Relaxed structures: Mo3Si

The amount of W in Mo3Si was varied, by putting it in place of one Mo atom in cells of 32, 16 and 8 atoms. In each cell the atoms and the lattice relaxed.

W substituting for Mo in Mo3Si (Pm-3n), 4.17% W, relaxed in PBEsol (VASP):
{"group": "I-4m2", "cell": {"a": 9.727, "c": 9.743}, "sites": [["Mo", "2b", 0, 0, 0.5], ["Mo", "2c", 0, 0.5, 0.25], ["Mo", "2d", 0, 0.5, 0.75], ["Mo", "4e", 0, 0, 0.2514], ["Mo", "4f", 0, 0.5, 0], ["Mo", "16j", 0.125, 0.25, 0.6249], ["Mo", "16j", 0.125, 0.2497, 0.1249], ["Si", "8i", 0, 0.2499, 0.8748], ["Si", "8i", 0, 0.2502, 0.3749], ["W", "2a", 0, 0, 0]]}

W substituting for Mo in Mo3Si (Pm-3n), 8.33% W, relaxed in PBEsol (VASP):
{"group": "I-42m", "cell": {"a": 6.876, "c": 9.754}, "sites": [["Mo", "2b", 0, 0, 0.5], ["Mo", "4e", 0, 0, 0.2514], ["Mo", "16j", 0.1247, 0.3747, 0.1247], ["Si", "8i", 0.2496, 0.2496, 0.8746], ["W", "2a", 0, 0, 0]]}

W substituting for Mo in Mo3Si (Pm-3n), 16.7% W, relaxed in PBEsol (VASP):
{"group": "P-4m2", "cell": {"a": 4.858, "c": 4.892}, "sites": [["Mo", "1c", 0.5, 0.5, 0.5], ["Mo", "4j", 0, 0.2499, 0.7511], ["Si", "2g", 0, 0.5, 0.2516], ["W", "1b", 0.5, 0.5, 0]]}

W substituting for Mo in Mo3Si (Pm-3n), 16.7% W, relaxed in r2SCAN (GPAW):
{"group": "P-4m2", "cell": {"a": 4.883, "c": 4.911}, "sites": [["Mo", "1c", 0.5, 0.5, 0.5], ["Mo", "4j", 0, 0.2499, 0.7512], ["Si", "2g", 0, 0.5, 0.2514], ["W", "1b", 0.5, 0.5, 0]]}

W substituting for Mo in Mo3Si (Pm-3n), 16.7% W, relaxed in PBE (SIESTA):
{"group": "P-4m2", "cell": {"a": 4.909, "c": 4.941}, "sites": [["Mo", "1c", 0.5, 0.5, 0.5], ["Mo", "4j", 0, 0.2499, 0.7511], ["Si", "2g", 0, 0.5, 0.2517], ["W", "1b", 0.5, 0.5, 0]]}
